Relaxed structures: VSnS4

Biaxial strain was applied to VSnS4 in the (0001) plane. Positive strain is tensile. The atoms and the rest of the lattice relaxed, so that the only stress is the imposed one.

VSnS4 (P3m1), -1% biaxial strain in the (0001) plane, spin-polarized, relaxed in PBE+D3(BJ) (VASP):
{"group": "P3m1", "cell": {"a": 3.436, "c": 11.488}, "sites": [["S", "1a", 0, 0, 0.7585], ["S", "1b", "1/3", "2/3", 0.0095], ["S", "1b", "1/3", "2/3", 0.4872], ["S", "1c", "2/3", "1/3", 0.2444], ["Sn", "1c", "2/3", "1/3", 0.623], ["V", "1a", 0, 0, 0.1274]]}

VSnS4 (P3m1), -0.5% biaxial strain in the (0001) plane, spin-polarized, relaxed in PBE+D3(BJ) (VASP):
{"group": "P3m1", "cell": {"a": 3.453, "c": 11.454}, "sites": [["S", "1a", 0, 0, 0.7583], ["S", "1b", "1/3", "2/3", 0.0098], ["S", "1b", "1/3", "2/3", 0.4873], ["S", "1c", "2/3", "1/3", 0.2442], ["Sn", "1c", "2/3", "1/3", 0.6229], ["V", "1a", 0, 0, 0.1275]]}

VSnS4 (P3m1), +0.5% biaxial strain in the (0001) plane, spin-polarized, relaxed in PBE+D3(BJ) (VASP):
{"group": "P3m1", "cell": {"a": 3.488, "c": 11.358}, "sites": [["S", "1a", 0, 0, 0.7584], ["S", "1b", "1/3", "2/3", 0.0103], ["S", "1b", "1/3", "2/3", 0.4871], ["S", "1c", "2/3", "1/3", 0.2438], ["Sn", "1c", "2/3", "1/3", 0.6229], ["V", "1a", 0, 0, 0.1275]]}

VSnS4 (P3m1), +1% biaxial strain in the (0001) plane, spin-polarized, relaxed in PBE+D3(BJ) (VASP):
{"group": "P3m1", "cell": {"a": 3.505, "c": 11.323}, "sites": [["S", "1a", 0, 0, 0.7582], ["S", "1b", "1/3", "2/3", 0.0106], ["S", "1b", "1/3", "2/3", 0.4872], ["S", "1c", "2/3", "1/3", 0.2436], ["Sn", "1c", "2/3", "1/3", 0.6229], ["V", "1a", 0, 0, 0.1275]]}

VSnS4 (P3m1), +1% biaxial strain in the (0001) plane, other dimensions held, spin-polarized, relaxed in PBE+D3(BJ) (VASP):
{"group": "P3m1", "cell": {"a": 3.505, "c": 11.419}, "sites": [["S", "1a", 0, 0, 0.7572], ["S", "1b", "1/3", "2/3", 0.0114], ["S", "1b", "1/3", "2/3", 0.4882], ["S", "1c", "2/3", "1/3", 0.2428], ["Sn", "1c", "2/3", "1/3", 0.6229], ["V", "1a", 0, 0, 0.1275]]}
